TiTaMo2 (P4mm)

The starting structure is that of Ti (Fm-3m), with 1/2 of the Ti replaced by Mo and 1/4 of the Ti replaced by Ta in one ordered arrangement.

We optimised the atoms and lattice with plane-wave PBEsol, keeping the symmetry. For comparison we relaxed it with the machine-learned potential MACE-MPA-0.

Computing times, on virtual CPUs of a shared Intel Xeon (Granite Rapids) server
Method | k-points | Work | Runs | Total CPU time
PBEsol | 11×11×5 | 4 cells of 4 atoms, relaxed, some with phonons, elastic constants, plasma energy and resistivity | 144 | 10 h
r2SCAN | 11×11×5 | 4 cells of 4 atoms, relaxed, some with plasma energy and resistivity | 30 | 19 h
MACE-MPA-0 | n/a | 4 cells of 4 atoms, relaxed, some with phonons and elastic constants | 120 | 1.3 min
This crystal was computed as one of a series. A total includes any relaxation, mostly from another method's geometry, and further runs for band edges, spin states, other properties or references, whose cells and meshes can differ.

The plasma energy is the unscreened one, from the bands' slopes on the Fermi surface, which was sampled on a fine grid of its own, and not on the k-mesh. It is not the plasmon's energy, which is shifted by transitions between bands. Among metals that have been measured, Drude fits to optical data mostly come within 10% of such values for simple and noble metals. They are up to about 40% lower for transition metals and their compounds, and lower still for strongly correlated ones. The mean over directions is a root mean square. Spin-orbit coupling can matter with Ta: in tests on metals with 5d elements, it lowered the plasma energy by 5% typically and 17% at most. The resistivity is only the part that phonons cause in a perfect, ordered crystal, by the Boltzmann equation with harmonic phonons and no thermal expansion. In tests, half of 39 compounds measured 1.2 to 2 times PBEsol's, in part from their defects. A third measured more, carbides often several times as much, and a few somewhat less. Spin-orbit coupling is left out, and can matter with Ta: in tests with Ta, W, Re, Ir and Pt, leaving it out put the resistivity 4 to 36% low. The mean over directions is the inverse of the mean conductivity, and is near a polycrystal's value.

The crystal is tetragonal (P4mm). Its primitive cell in fractional coordinates:
a, b, c = 3.141, 3.141, 6.465 Å; α, β, γ = 90°, 90°, 90°
Ti 0.5 0.5 0.7413
Mo 0 0 0.4921
Mo 0.5 0.5 0.2596
Ta 0 0 0.0071

At 0 K, PBEsol finds no imaginary vibration in a supercell of 72 atoms.

Method | Formation energy (eV/atom) | Volume per atom (Å³) | Resistivity from phonons at 300 K (mean over directions), in μΩ cm | Drude plasma energy (mean over directions), in eV
PBEsol | −0.091 | 15.95 | 15.1 | 6.59
MACE-MPA-0 | −0.085 | 16.56 | n/a | n/a

It has no band gap in PBEsol, and the states at the Fermi level are mainly Ti d, Mo d and Ta d.